Relaxed structures: Sr3Fe2O6

Biaxial strain was applied to Sr3Fe2O6 in the (110) plane. Positive strain is tensile. Indices refer to the conventional cell of the ordered crystal (I4/mmm). The atoms and the rest of the lattice relaxed, so that the only stress is the imposed one.

Sr3Fe2O6 (I4/mmm), spin-polarized, relaxed in PBE (VASP):
{"group": "I4/mmm", "cell": {"a": 3.896, "c": 20.215}, "sites": [["Fe", "4e", 0, 0, 0.1002], ["O", "4e", 0, 0, 0.196], ["O", "8g", 0, 0.5, 0.0853], ["Sr", "2b", 0, 0, 0.5], ["Sr", "4e", 0, 0, 0.3194]]}

Sr3Fe2O6 (I4/mmm), -2.4% biaxial strain in the (110) plane, spin-polarized, relaxed in PBE (VASP):
{"group": "Fmmm", "cell": {"a": 5.377, "b": 5.577, "c": 19.73}, "sites": [["Fe", "8i", 0, 0, 0.0989], ["O", "8i", 0, 0, 0.1964], ["O", "16j", 0.25, 0.25, 0.085], ["Sr", "4b", 0, 0, 0.5], ["Sr", "8i", 0, 0, 0.3195]]}

Sr3Fe2O6 (I4/mmm), -1.2% biaxial strain in the (110) plane, spin-polarized, relaxed in PBE (VASP):
{"group": "Fmmm", "cell": {"a": 5.443, "b": 5.542, "c": 19.973}, "sites": [["Fe", "8i", 0, 0, 0.0996], ["O", "8i", 0, 0, 0.1962], ["O", "16j", 0.25, 0.25, 0.0852], ["Sr", "4b", 0, 0, 0.5], ["Sr", "8i", 0, 0, 0.3195]]}

Sr3Fe2O6 (I4/mmm), +1.2% biaxial strain in the (110) plane, spin-polarized, relaxed in PBE (VASP):
{"group": "Fmmm", "cell": {"a": 5.477, "b": 5.575, "c": 20.458}, "sites": [["Fe", "8i", 0, 0, 0.1007], ["O", "8i", 0, 0, 0.1957], ["O", "16j", 0.25, 0.25, 0.0855], ["Sr", "4b", 0, 0, 0.5], ["Sr", "8i", 0, 0, 0.3195]]}

Sr3Fe2O6 (I4/mmm), +2.4% biaxial strain in the (110) plane, spin-polarized, relaxed in PBE (VASP):
{"group": "Fmmm", "cell": {"a": 5.446, "b": 5.641, "c": 20.7}, "sites": [["Fe", "8i", 0, 0, 0.1011], ["O", "8i", 0, 0, 0.1952], ["O", "16j", 0.25, 0.25, 0.0856], ["Sr", "4b", 0, 0, 0.5], ["Sr", "8i", 0, 0, 0.3196]]}

Sr3Fe2O6 (I4/mmm), +2.4% biaxial strain in the (110) plane, other dimensions held, spin-polarized, relaxed in PBE (VASP):
{"group": "Fmmm", "cell": {"a": 5.509, "b": 5.641, "c": 20.7}, "sites": [["Fe", "8i", 0, 0, 0.3986], ["O", "8i", 0, 0, 0.3047], ["O", "16j", 0.25, 0.25, 0.0857], ["Sr", "4a", 0, 0, 0], ["Sr", "8i", 0, 0, 0.1801]]}
